Relaxed structures: InVO4

In InVO4, one O atom in 32 (4-fold site) was replaced by H or C. All runs used one cell of 48 atoms, in which the atoms and the lattice relaxed.

H substituting for O (4-fold site) in InVO4 (P2/c), 1 in 32, spin-polarized, relaxed in HSE06 (doubtful: the cells may differ in a second way, such as a distortion that only some of them made, so their differences needn't come from the stated change):
48
Lattice="4.1831 5.2415 4.8318 -4.8645 6.2146 -5.312 -5.3077 5.8158 4.8189" pbc="T T T"
H -3.908 8.204 -2.358
O -3.74 5.314 -2.301
V -7.902 10.18 -1.808
V -3.058 9.78 -1.585
V -2.804 4.179 -1.497
In -5.061 7.234 -1.384
O -6.606 11.09 -1.039
O -1.435 5.111 -0.797
O -1.915 8.136 -0.507
O -6.578 8.256 -0.346
O -4.093 9.485 -0.255
O -1.379 2.378 -0.043
O -3.992 6.661 0.332
In -0.687 10.368 0.684
In -5.528 10.637 0.743
In -0.305 4.402 0.869
V -2.702 7.631 1.031
O -6.653 12.432 1.536
O -1.995 12.195 1.588
O -1.693 6.538 1.716
O -2.084 9.275 1.785
O -6.809 9.468 1.855
O -1.801 3.511 2.09
O -4.274 13.765 2.284
O -3.898 8.079 2.456
O -4.308 10.876 2.544
O 0.851 7.786 2.557
O 0.707 4.681 2.735
O -4.026 5.111 2.77
V -3.289 9.744 3.197
In -0.346 6.39 3.48
In -5.657 12.759 3.504
In -5.263 7.068 3.685
O -2.003 10.639 4.015
O 3.12 4.695 4.255
O -4.625 14.981 4.434
O -1.792 7.616 4.536
O -4.124 9.184 4.605
O 0.506 9.092 4.742
O -4.555 12.165 5.214
O 0.617 6.156 5.379
O -4.154 6.565 5.464
In -1 10.171 5.808
V -2.643 7.341 5.909
V -3.208 13.091 5.92
V 1.853 7.094 6.17
O -2.207 11.943 6.653
O -2.427 8.849 6.815

H substituting for O (4-fold site) in InVO4 (P2/c), 1 in 32, spin-polarized, relaxed in PBEsol:
48
Lattice="4.4506 5.5623 4.9542 -4.5745 5.7052 -5.004 -4.9888 5.6658 4.919" pbc="T T T"
H -3.47 7.844 -2.167
O -3.492 5.001 -1.932
In -4.711 6.866 -1.267
V -7.202 9.534 -1.314
V -2.41 3.844 -1.246
V -2.397 9.488 -1.198
O -1.189 4.947 -0.608
O -6.012 10.64 -0.642
O -1.27 10.611 -0.591
O -1.517 7.917 -0.333
O -6.176 7.977 -0.263
O -1.375 2.307 -0.203
O -3.473 9.052 0.196
O -3.66 6.397 0.546
In -0.106 4.476 1.15
V -2.467 7.474 1.216
In -4.927 10.218 1.161
In -0.111 10.205 1.214
O -1.327 6.351 1.859
O -6.111 12.04 1.859
O -1.402 11.985 1.898
O -1.504 3.364 2.235
O -6.287 9.04 2.187
O -1.57 9.045 2.152
O -3.632 13.579 2.646
O -3.517 7.945 2.682
O 1.184 7.887 2.708
O 0.987 4.781 2.98
O -3.759 4.965 3.003
O -3.764 10.628 2.954
In -0.131 6.597 3.635
V -2.652 9.51 3.605
In -4.934 6.835 3.705
In -5.012 12.421 3.688
O -1.457 10.551 4.352
O -1.545 7.824 4.631
O -3.622 8.991 5.094
O -3.762 14.642 5.101
O 1.047 8.983 5.174
O 0.885 6.296 5.495
O -3.839 6.407 5.506
O -3.911 11.983 5.477
V -2.515 7.482 5.999
V -2.707 13.08 6.147
V 2.055 7.4 6.2
In -0.404 10.142 6.164
O -1.61 11.936 6.866
O -1.923 8.91 7.142

H substituting for O (4-fold site) in InVO4 (P2/c), 1 in 32, spin-polarized, relaxed in r2SCAN:
48
Lattice="4.3375 5.4255 4.9116 -4.6781 5.8713 -5.1074 -5.1279 5.7111 4.9082" pbc="T T T"
H -3.641 7.968 -2.192
O -3.575 5.109 -2.048
V -7.508 9.727 -1.446
V -2.581 3.939 -1.313
In -4.848 6.996 -1.28
V -2.648 9.53 -1.3
O -1.429 10.679 -0.763
O -6.261 10.764 -0.758
O -1.28 4.976 -0.653
O -1.659 7.977 -0.374
O -6.354 8.075 -0.294
O -1.39 2.326 -0.164
O -3.724 9.139 0.084
O -3.798 6.458 0.484
In -0.346 10.249 1.036
In -5.152 10.337 1.019
In -0.155 4.438 1.069
V -2.558 7.517 1.159
O -1.488 6.395 1.821
O -1.635 12.027 1.805
O -6.342 12.147 1.756
O -1.771 9.105 2.041
O -6.488 9.176 2.096
O -1.617 3.406 2.189
O -3.91 13.612 2.542
O -3.686 7.974 2.623
O 1.037 7.837 2.654
O -3.99 10.704 2.834
O 0.855 4.747 2.908
O -3.869 5.012 2.936
V -2.924 9.568 3.478
In -0.212 6.48 3.591
In -5.29 12.492 3.64
In -5.081 6.892 3.718
O -1.675 10.555 4.244
O -1.646 7.718 4.586
O -3.805 9.023 4.94
O -4.109 14.731 4.915
O 0.835 8.97 5.046
O -4.182 12.032 5.404
O 0.768 6.229 5.478
O -3.988 6.465 5.517
V -2.562 7.436 5.96
In -0.641 10.12 6.045
V -2.904 13.07 6.078
V 1.99 7.29 6.183
O -1.871 11.908 6.799
O -2.131 8.867 7.006

C substituting for O (4-fold site) in InVO4 (P2/c), 1 in 32, relaxed in PBEsol:
48
Lattice="4.6324 5.8487 5.0566 -4.3772 5.513 -4.9049 -4.8494 5.6357 5.0758" pbc="T T T"
O -3.377 4.809 -1.788
C -2.531 7.635 -1.695
V -1.992 9.558 -1.328
V -2.106 3.751 -1.211
In -4.507 6.796 -1.245
V -6.728 9.342 -1.083
O -1.577 7.618 -0.72
O -1.045 4.914 -0.527
O -5.671 10.529 -0.412
O -0.873 10.468 -0.285
O -1.344 2.215 -0.25
O -5.96 7.82 -0.126
O -3.076 9.007 0.508
O -3.514 6.356 0.708
In -0.039 4.682 1.311
In -4.578 10.175 1.4
V -2.558 7.552 1.487
In 0.189 10.222 1.521
O -1.127 6.53 1.911
O -5.64 12 2.002
O -1.016 12.07 2.094
O -1.298 3.375 2.396
O -6.03 8.986 2.385
O -1.31 9.072 2.509
O 1.385 8.041 2.764
O -3.176 13.618 2.848
O -3.432 7.786 2.927
O -3.569 4.905 3.145
O 1.088 5.091 3.09
O -3.479 10.518 3.204
In -0.086 6.889 3.749
In -4.535 12.33 3.778
In -4.856 6.553 3.917
V -2.203 9.547 3.977
O -1.191 10.751 4.601
O -1.409 8.038 4.852
O 1.398 9.182 5.381
O -3.262 14.772 5.448
O -3.407 9.089 5.484
O 1.094 6.488 5.562
O -3.721 6.428 5.74
O -3.571 12.102 5.653
V -2.581 7.579 6.345
V 2.146 7.621 6.289
In 0.054 10.409 6.347
V -2.472 13.224 6.404
O -1.287 12.148 7.117
O -1.481 9.345 7.273

C substituting for O (4-fold site) in InVO4 (P2/c), 1 in 32, relaxed in r2SCAN:
48
Lattice="4.7028 5.9924 5.1618 -4.3016 5.4293 -4.8838 -4.7984 5.6568 5.2031" pbc="T T T"
O -3.316 4.782 -1.742
C -2.46 7.718 -1.693
V -1.808 9.569 -1.286
V -2.005 3.747 -1.156
In -4.404 6.784 -1.231
V -6.534 9.327 -0.939
O -1.478 7.648 -0.724
O -0.991 4.91 -0.427
O -1.34 2.164 -0.255
O -5.526 10.519 -0.24
O -5.87 7.757 -0.054
O -0.737 10.466 -0.126
O -3.444 6.351 0.745
O -2.969 8.995 0.698
O -7.964 11.858 0.971
In 0.037 4.752 1.412
V -2.542 7.534 1.611
In -4.44 10.188 1.586
In 0.306 10.254 1.695
O -1.053 6.59 2.004
O -5.528 11.981 2.193
O -0.867 12.142 2.247
O -1.229 3.459 2.528
O -5.915 9.027 2.58
O -1.208 9.148 2.733
O 1.437 8.134 2.797
O -3.393 7.728 3.046
O -3.033 13.614 2.961
O -3.493 4.909 3.233
O 1.158 5.198 3.163
O -3.374 10.557 3.4
In -0.001 6.967 3.829
In -4.407 12.377 3.945
In -4.837 6.484 4.037
V -2.066 9.635 4.179
O -1.075 10.829 4.807
O -1.333 8.069 5
O 1.501 9.294 5.527
O 1.143 6.561 5.665
O -3.311 9.148 5.706
O -3.056 14.9 5.693
O -3.448 12.19 5.822
V -2.531 7.577 6.424
V 2.167 7.708 6.397
In 0.238 10.576 6.526
V -2.376 13.324 6.582
O -1.163 12.3 7.318
O -1.293 9.563 7.478
